Hg4ZnSe2Te3 (R3m)

The starting structure is that of Hg4ZnTe5 (R3m), with 2/5 of the Te replaced by Se in one ordered arrangement.

How was it computed?
r2SCAN: meta-GGA DFT (our DFT code), gave the structure
PBEsol: plane-wave DFT (our DFT code), relaxed for itself
PET-MAD-S 1.6: machine-learned potential, relaxed for itself

Computing times, on virtual CPUs of a shared AMD EPYC server
Method | k-points | One run
r2SCAN (our DFT code) | 6×6×6 | 82 s on 2 CPUs
r2SCAN (VASP) | 6×6×6 | not given
PBEsol (our DFT code) | 6×6×6 | 1.8 min on 1 CPU
MS1 (VASP) | 6×6×6 | not given
r2SCAN+rVV10 (our DFT code) | 6×6×6 | 1.7 min on 2 CPUs
HSE06 (our DFT code) | 4×4×4 | 2 min on 4 CPUs
PET-MAD-S 1.6 | n/a | under 1 s on 1 CPU
One run is the wall time to compute the 10-atom cell from scratch, at fixed geometry with those k-points, plus any analysis of its bands, orbitals and charges, which differs between methods. Semilocal runs correct the energies, forces and stresses of HSE06 (our DFT code) for a coarse k-mesh, and a single run's time leaves them out.

What does the calculation predict?
Property | Method and value
Formation energy (eV/atom) | r2SCAN gives −0.268, PBEsol gives −0.198, PET-MAD-S 1.6 gives −0.286
Volume per atom (Å³) | r2SCAN gives 31.69, PBEsol gives 30.88, PET-MAD-S 1.6 gives 31.73
Bulk modulus (GPa) | PBEsol gives 46, PET-MAD-S 1.6 gives 43
Shear modulus (GPa) | PBEsol gives 15, PET-MAD-S 1.6 gives 14

It has no band gap in r2SCAN. It has none in HSE06 either.

What is known of its stability?
At 0 K, PBEsol finds no imaginary vibration at the zone centre.

Where are the atoms?
The crystal is trigonal (R3m). Its primitive cell in JSON:
{"lattice_angstrom": [[-4.4669, 0.0, 0.0], [2.2334, -3.8684, 0.0], [2.2334, 1.2895, 18.3382]], "species": ["Zn", "Se", "Se", "Te", "Te", "Te", "Hg", "Hg", "Hg", "Hg"], "fractional": [[0.809, 0.4045, 0.2135], [0.2925, 0.1463, 0.4388], [0.4974, 0.7487, 0.2461], [0.9045, 0.9522, 0.8567], [0.0955, 0.5478, 0.6433], [0.7129, 0.3564, 0.0693], [0.0065, 0.0032, 0.0097], [0.1975, 0.5988, 0.7963], [0.389, 0.1945, 0.5836], [0.5951, 0.7976, 0.3927]]}